Relaxed structures: Ti2NbVO8

Films of Ti2NbVO8 were cut with (010) or (100) faces. Each has the bulk's composition, and bare surfaces. Indices refer to the conventional cell of the ordered crystal (Imm2). On the tetragonal axes of the simpler crystal in which V and Nb aren't told apart, (010) is of the type {100} and (100) is of the type {100}. The in-plane lattice was held at the bulk's, and all atoms relaxed.

Ti2NbVO8 (Imm2), spin-polarized, relaxed in PBEsol:
{"group": "Imm2", "cell": {"a": 6.526, "b": 6.56, "c": 5.916}, "sites": [["Nb", "2b", 0, 0.5, 0.4957], ["O", "4c", 0.1951, 0, 0.0025], ["O", "4c", 0.1965, 0, 0.5016], ["O", "4d", 0, 0.3006, 0.2489], ["O", "4d", 0, 0.3025, 0.7544], ["Ti", "2a", 0, 0, 0.7418], ["Ti", "2b", 0, 0.5, 0.9975], ["V", "2a", 0, 0, 0.25]]}

The (010) surface of Ti2NbVO8 (Imm2), 9.8 Å film, spin-polarized, relaxed in r2SCAN:
36
Lattice="6.511 0 0 0 6.0186 0 0 0 22.1764" pbc="T T F"
O 0 1.452 6.557
O 0 4.523 6.585
Nb 0 2.923 7.646
O 2.032 2.971 7.62
O 4.479 2.971 7.62
O 2.015 0.048 7.667
O 4.496 0.048 7.667
Ti 0 5.935 7.722
V 3.255 4.522 7.884
Ti 3.255 1.473 7.959
O 0 1.569 9.149
O 0 4.568 9.128
O 3.255 1.535 9.79
O 3.255 4.504 9.759
O 1.313 0.042 11.088
O 5.198 0.042 11.088
V 0 1.54 11.088
Ti 3.255 3.008 11.088
O 1.321 3.083 11.088
O 5.189 3.083 11.088
Ti 0 4.469 11.088
Nb 3.255 5.955 11.088
O 3.255 1.535 12.386
O 3.255 4.504 12.417
O 0 1.569 13.028
O 0 4.568 13.048
Ti 3.255 1.473 14.217
V 3.255 4.522 14.292
O 2.015 0.048 14.509
O 4.496 0.048 14.509
Nb 0 2.923 14.531
Ti 0 5.935 14.455
O 2.032 2.971 14.556
O 4.479 2.971 14.556
O 0 1.452 15.619
O 0 4.523 15.591

The (010) surface of Ti2NbVO8 (Imm2), 9.8 Å film, spin-polarized, relaxed in PBEsol:
36
Lattice="6.5268 0 0 0 5.9161 0 0 0 22.1764" pbc="T T F"
O 0 1.428 6.557
O 0 4.459 6.564
O 2.041 2.952 7.604
O 4.486 2.952 7.604
O 2.026 0.008 7.66
O 4.5 0.008 7.66
Nb 0 2.905 7.66
Ti 0 5.855 7.721
V 3.263 4.445 7.899
Ti 3.263 1.45 7.954
O 0 4.471 9.122
O 0 1.533 9.152
O 3.263 4.428 9.707
O 3.263 1.511 9.77
O 1.3 0.061 11.088
O 5.227 0.061 11.088
V 0 1.487 11.088
O 1.31 2.999 11.088
Ti 3.263 2.969 11.088
O 5.217 2.999 11.088
Ti 0 4.377 11.088
Nb 3.263 5.849 11.088
O 3.263 1.511 12.406
O 3.263 4.428 12.469
O 0 1.533 13.025
O 0 4.471 13.055
Ti 3.263 1.45 14.222
V 3.263 4.445 14.278
O 2.026 0.008 14.516
O 4.5 0.008 14.516
Nb 0 2.905 14.517
Ti 0 5.855 14.455
O 2.041 2.952 14.572
O 4.486 2.952 14.572
O 0 1.428 15.62
O 0 4.459 15.612

The (100) surface of Ti2NbVO8 (Imm2), 9.8 Å film, spin-polarized, relaxed in r2SCAN:
36
Lattice="6.0186 0 0 0 6.5827 0 0 0 22.0917" pbc="T T F"
O 3.028 3.291 6.542
O 5.971 3.291 6.564
V 4.366 3.291 7.529
O 1.511 1.246 7.562
O 4.511 1.251 7.551
O 1.511 5.337 7.562
O 4.511 5.331 7.551
Ti 1.326 3.291 7.676
Ti 3.019 0 7.878
Nb 6.008 0 7.912
O 0.08 3.291 9.071
O 3.097 3.291 9.071
O 0.003 0 9.737
O 3.056 0 9.677
V 1.579 0 11.046
Ti 4.44 0 11.046
O 1.525 2.018 11.046
O 4.573 1.951 11.046
Ti 0.076 3.291 11.046
Nb 3.034 3.291 11.046
O 1.525 4.564 11.046
O 4.573 4.632 11.046
O 0.003 0 12.355
O 3.056 0 12.415
O 0.08 3.291 13.02
O 3.097 3.291 13.021
Ti 3.019 0 14.214
Nb 6.008 0 14.18
Ti 1.326 3.291 14.416
O 1.511 1.246 14.529
O 4.511 1.251 14.541
O 1.511 5.337 14.529
O 4.511 5.331 14.541
V 4.366 3.291 14.563
O 3.028 3.291 15.55
O 5.971 3.291 15.527

The (100) surface of Ti2NbVO8 (Imm2), 9.8 Å film, spin-polarized, relaxed in PBEsol:
36
Lattice="5.9161 0 0 0 6.5594 0 0 0 22.0917" pbc="T T F"
O 2.969 3.28 6.519
O 5.836 3.28 6.562
O 1.492 1.253 7.539
V 4.291 3.28 7.53
O 1.492 5.307 7.539
O 4.435 1.272 7.554
O 4.435 5.288 7.554
Ti 1.314 3.28 7.684
Ti 2.966 0 7.871
Nb 5.907 0 7.92
O 3.054 3.28 9.049
O 0.079 3.28 9.077
O 2.978 0 9.687
O 0.025 0 9.755
V 1.559 0 11.046
Ti 4.357 0 11.046
O 4.503 1.936 11.046
O 1.511 1.965 11.046
Ti 0.053 3.28 11.046
Nb 2.984 3.28 11.046
O 1.511 4.594 11.046
O 4.503 4.624 11.046
O 0.025 0 12.336
O 2.978 0 12.405
O 0.079 3.28 13.015
O 3.054 3.28 13.043
Ti 2.966 0 14.221
Nb 5.907 0 14.172
Ti 1.314 3.28 14.408
O 4.435 1.272 14.538
O 4.435 5.288 14.538
O 1.492 1.253 14.552
V 4.291 3.28 14.562
O 1.492 5.307 14.552
O 5.836 3.28 15.53
O 2.969 3.28 15.572
